Orthorhombic KMnF5 from first principles

The starting structure is that of RbHfF5 (Cmce), with Hf replaced by Mn, and Rb replaced by K.

Method
VASP relaxed the atoms and the lattice in PBE+U, with PBE PAW potentials (F, K_sv, Mn_pv), a 520 eV cutoff, Gaussian smearing of 0.05 eV, U = 3.9 eV on Mn d and 3×3×3 k-points along the computed cell's own vectors. r2SCAN was run once at that geometry, with no U, from the same starting spins. The spins are collinear and spin–orbit coupling is left out, so no moment has an orbital part. An atom's moment is the part within a sphere round it, so the atoms' moments needn't add up to the cell's. In a test, such moments on V to Ni lay typically 0.2 to 0.4 μB from measured ordered moments. In a test, a search of spin orders like the one below ended with antiparallel spins for three in four known antiferromagnets, and with parallel ones for seven in eight ferromagnets.

Computing times, on virtual CPUs of a shared server
Method | k-points | Work | Runs | Total CPU time
PBE+U (VASP) | 3×3×3 | 1 cell of 28 atoms, relaxed | 7 | 3.4 h
r2SCAN (VASP) | 3×3×3 | 1 cell of 28 atoms, fixed geometry | 1 | 80 min
A total includes any relaxation, mostly from another method's geometry, and further runs for band edges, spin states, other properties or references, whose cells and meshes can differ.

A machine-learned potential finds that the relaxed structure, once disturbed, distorts and gains about 33 meV per atom or more. The atoms moved far, or the cell changed much in shape, as it relaxed. So its bonds may not be those of the starting structure. The PBE+U formation energy is against the pure elements, each relaxed by the same method but with no U on Mn. It includes the fitted corrections of Wang et al. (2021) that the Materials Project uses: −0.462 eV for each F and −1.668 eV for each Mn. In a test on known compounds, such values lay typically 0.05 eV per atom from measured enthalpies, and over 0.18 in one case of ten. It doesn't show whether the crystal is stable against other compounds.

Structure
The crystal is orthorhombic, Cmce (No. 64), with a = 11.407 Å, b = 9.016 Å, c = 9.169 Å. These and the sites are of the conventional cell, and the computed one has 28 atoms.

Element | Site | Position | Spin moment in PBE+U (μB) | Spin moment in r2SCAN (μB)
F | 8d | 0.1075, 0, 0 | −0.02 | 0.00
F | 8f | 0, 0.2649, 0.0288 | 0.01 | 0.04
F | 16g | 0.1241, 0.2833, 0.3054 | −0.01 | 0.03
F | 8f | 0, 0.0091, 0.2618 | 0.01 | 0.04
K | 8d | 0.3442, 0, 0 | 0.00 | 0.00
Mn | 8f | 0, 0.3736, 0.3848 | 2.95 | 2.78

Results
Property | Method and value
Net spin moment of the 28-atom cell | PBE+U gives 12.00 μB, r2SCAN gives 12.00 μB
Formation energy | PBE+U gives −2.721 eV/atom
Volume | PBE+U gives 16.84 Å³ per atom

In PBE+U the state given has parallel spins, and a gap at the computed k-points. Its spins started with sizes of 5 μB on Mn. The crystal was first relaxed from a start with parallel spins, and two other patterns of signs were then tried at that geometry. The first state is the one given. The nearest other had antiparallel spins that cancel, and lay within 1 meV per atom of Mn of it, above or below. So small a difference leaves the true order open. The relaxation kept the symmetry of the atoms and their starting spins. Any distortions of under 0.02 Å were then averaged out.